Relaxed structures: Sr2Zn6Ga3

Films of Sr2Zn6Ga3 with (10-10) faces were cut to different thicknesses. Each has the bulk's composition, and bare surfaces. Indices refer to the conventional cell of the ordered crystal (P-62m). The in-plane lattice was held at the bulk's, and all atoms relaxed.

Sr2Zn6Ga3 (P-62m), relaxed in PBEsol:
{"group": "P-62m", "cell": {"a": 7.693, "c": 4.205}, "sites": [["Ga", "3g", 0, 0.632, 0.5], ["Sr", "2c", "1/3", "2/3", 0], ["Zn", "3f", 0, 0.8117, 0], ["Zn", "3g", 0, 0.2915, 0.5]]}

The (10-10) surface of Sr2Zn6Ga3 (P-62m), 6.7 Å film, relaxed in r2SCAN:
11
Lattice="7.7632 0 0 0 4.2478 0 0 0 17.9029" pbc="T T F"
Ga 5.348 2.124 6.369
Sr 7.74 0 6.605
Zn 3.012 2.124 7.47
Zn 4.535 0 7.579
Zn 2.304 0 8.951
Ga 0.845 2.124 8.951
Zn 6.041 2.124 8.951
Zn 4.535 0 10.324
Zn 3.012 2.124 10.433
Sr 7.74 0 11.297
Ga 5.348 2.124 11.533

The (10-10) surface of Sr2Zn6Ga3 (P-62m), 6.7 Å film, relaxed in PBEsol:
11
Lattice="7.6926 0 0 0 4.2051 0 0 0 17.9029" pbc="T T F"
Ga 5.326 2.103 6.339
Sr 7.687 0 6.626
Zn 2.984 2.103 7.482
Zn 4.514 0 7.612
Zn 2.267 0 8.951
Ga 0.783 2.103 8.951
Zn 5.929 2.103 8.951
Zn 4.514 0 10.291
Zn 2.984 2.103 10.421
Sr 7.687 0 11.276
Ga 5.326 2.103 11.564

The (10-10) surface of Sr2Zn6Ga3 (P-62m), 13.3 Å film, relaxed in r2SCAN:
22
Lattice="7.7632 0 0 0 4.2478 0 0 0 24.5649" pbc="T T F"
Ga 5.387 2.124 6.443
Sr 0.031 0 6.696
Zn 4.549 0 7.466
Zn 3.073 2.124 7.548
Ga 0.96 2.124 8.95
Zn 6.157 2.124 8.968
Zn 2.34 0 9.078
Zn 4.648 0 10.056
Zn 2.661 2.124 10.928
Sr 7.68 0 11.248
Ga 5.212 2.124 11.349
Ga 1.331 2.124 13.216
Sr 3.798 0 13.317
Zn 6.543 2.124 13.637
Zn 0.766 0 14.509
Zn 6.221 0 15.487
Zn 2.275 2.124 15.597
Ga 4.842 2.124 15.615
Zn 6.954 2.124 17.017
Zn 0.668 0 17.098
Sr 3.913 0 17.869
Ga 1.505 2.124 18.122

The (10-10) surface of Sr2Zn6Ga3 (P-62m), 13.3 Å film, relaxed in PBEsol:
22
Lattice="7.6926 0 0 0 4.2051 0 0 0 24.5649" pbc="T T F"
Ga 5.388 2.103 6.424
Sr 0.069 0 6.703
Zn 4.594 0 7.568
Zn 3.111 2.103 7.663
Ga 0.895 2.103 8.959
Zn 6.034 2.103 8.986
Zn 2.292 0 9.08
Zn 4.538 0 10.139
Zn 2.636 2.103 10.916
Sr 7.582 0 11.225
Ga 5.17 2.103 11.405
Ga 1.324 2.103 13.16
Sr 3.736 0 13.34
Zn 6.482 2.103 13.649
Zn 0.692 0 14.426
Zn 6.139 0 15.485
Zn 2.188 2.103 15.579
Ga 4.741 2.103 15.606
Zn 6.957 2.103 16.901
Zn 0.748 0 16.997
Sr 3.916 0 17.862
Ga 1.542 2.103 18.141

The (10-10) surface of Sr2Zn6Ga3 (P-62m), 20.0 Å film, relaxed in r2SCAN:
33
Lattice="7.7632 0 0 0 4.2478 0 0 0 31.2269" pbc="T T F"
Ga 5.428 2.124 6.395
Sr 0.072 0 6.615
Zn 4.646 0 7.51
Zn 3.134 2.124 7.534
Ga 0.971 2.124 8.886
Zn 6.144 2.124 8.938
Zn 2.355 0 8.991
Zn 4.596 0 10.111
Zn 2.695 2.124 10.886
Sr 7.697 0 11.158
Ga 5.245 2.124 11.334
Ga 1.356 2.124 13.187
Sr 3.833 0 13.354
Zn 6.559 2.124 13.629
Zn 0.675 0 14.353
Zn 6.246 0 15.613
Zn 2.251 2.124 15.613
Ga 4.903 2.124 15.613
Zn 0.675 0 16.874
Zn 6.559 2.124 17.598
Sr 3.833 0 17.873
Ga 1.356 2.124 18.04
Ga 5.245 2.124 19.893
Sr 7.697 0 20.069
Zn 2.695 2.124 20.341
Zn 4.596 0 21.116
Zn 2.355 0 22.236
Ga 0.971 2.124 22.341
Zn 6.144 2.124 22.289
Zn 4.646 0 23.717
Zn 3.134 2.124 23.693
Sr 0.072 0 24.612
Ga 5.428 2.124 24.832

The (10-10) surface of Sr2Zn6Ga3 (P-62m), 20.0 Å film, relaxed in PBEsol:
33
Lattice="7.6926 0 0 0 4.2051 0 0 0 31.2269" pbc="T T F"
Ga 5.43 2.103 6.424
Sr 0.115 0 6.67
Zn 4.664 0 7.608
Zn 3.162 2.103 7.667
Ga 0.921 2.103 8.934
Zn 2.324 0 9.047
Zn 6.05 2.103 8.993
Zn 4.534 0 10.187
Zn 2.671 2.103 10.91
Sr 7.612 0 11.188
Ga 5.207 2.103 11.407
Ga 1.345 2.103 13.168
Sr 3.78 0 13.382
Zn 6.498 2.103 13.672
Zn 0.653 0 14.357
Zn 6.166 0 15.613
Zn 2.184 2.103 15.613
Ga 4.8 2.103 15.613
Zn 0.653 0 16.87
Zn 6.498 2.103 17.555
Sr 3.78 0 17.845
Ga 1.345 2.103 18.059
Ga 5.207 2.103 19.82
Sr 7.612 0 20.039
Zn 2.671 2.103 20.317
Zn 4.534 0 21.04
Zn 2.324 0 22.18
Zn 6.05 2.103 22.234
Ga 0.921 2.103 22.293
Zn 4.664 0 23.619
Zn 3.162 2.103 23.56
Sr 0.115 0 24.557
Ga 5.43 2.103 24.803
